Tetragonal La2AsSb from first principles

The starting structure is a calculated one from the Alexandria database (agm003169790).

Method
We optimised the atoms and lattice with plane-wave r2SCAN in our DFT code, keeping the symmetry. We then ran TASK (VASP) on the result. For comparison we relaxed it with PBEsol (our DFT code) and the machine-learned potential PET-OMat-S.

Computing times, on virtual CPUs of a shared AMD EPYC server
Method | k-points | One run
r2SCAN (our DFT code) | 8×8×6 | 50 s on 1 CPU
r2SCAN (VASP) | 8×8×6 | not given
PBEsol (our DFT code) | 8×8×6 | 31 s on 1 CPU
TASK (VASP) | 8×8×6 | not given
r2SCAN+D3(BJ)-ATM (our DFT code) | 8×8×6 | 34 s on 1 CPU
HISS+SOC (our DFT code) | 5×5×3 | 2.5 min on 4 CPUs
HSE06 (our DFT code) | 8×8×6 | 52 s on 6 CPUs
PET-OMat-S | n/a | under 1 s on 1 CPU
One run is the wall time to compute the 4-atom cell from scratch, at fixed geometry with those k-points, plus any analysis of its bands, orbitals and charges, which differs between methods.

Spin-orbit coupling is left out of the properties listed below, though the crystal holds Sb. TASK is a meta-GGA for band gaps, whose exchange depends strongly on the kinetic energy density, with LDA correlation. The density of states is a broadened average over interpolated bands, and can be 20% or more from the value at the Fermi level itself.

Structure
The crystal is tetragonal (P4/mmm). Its primitive cell in JSON:
{"lattice_angstrom": [[4.5195, 0.0, 0.0], [0.0, 4.5195, 0.0], [0.0, 0.0, 6.3955]], "species": ["As", "Sb", "La", "La"], "fractional": [[0.5, 0.5, 0.0], [0.0, 0.0, 0.5], [0.0, 0.0, 0.0], [0.5, 0.5, 0.5]]}

Properties
Band gap (eV): r2SCAN gives 0.00, PBEsol gives 0.00, TASK gives 0.36
Formation energy (eV/atom): r2SCAN gives −1.642, PBEsol gives −1.350, PET-OMat-S gives −1.369
Volume per atom (Å³): r2SCAN gives 32.66, PBEsol gives 31.12, PET-OMat-S gives 32.50
Bulk modulus (GPa): PBEsol gives 63, PET-OMat-S gives 55
Density of states at E_F (states/eV per atom): r2SCAN gives 0.05, PBEsol gives 0.12
Shear modulus (GPa): PBEsol gives 36, PET-OMat-S gives 30
Debye temperature from elasticity (K): PBEsol gives 251, PET-OMat-S gives 233

It has no band gap in r2SCAN. It has none in HSE06 either.

Stability
At 0 K, PBEsol finds no imaginary vibration at the zone centre.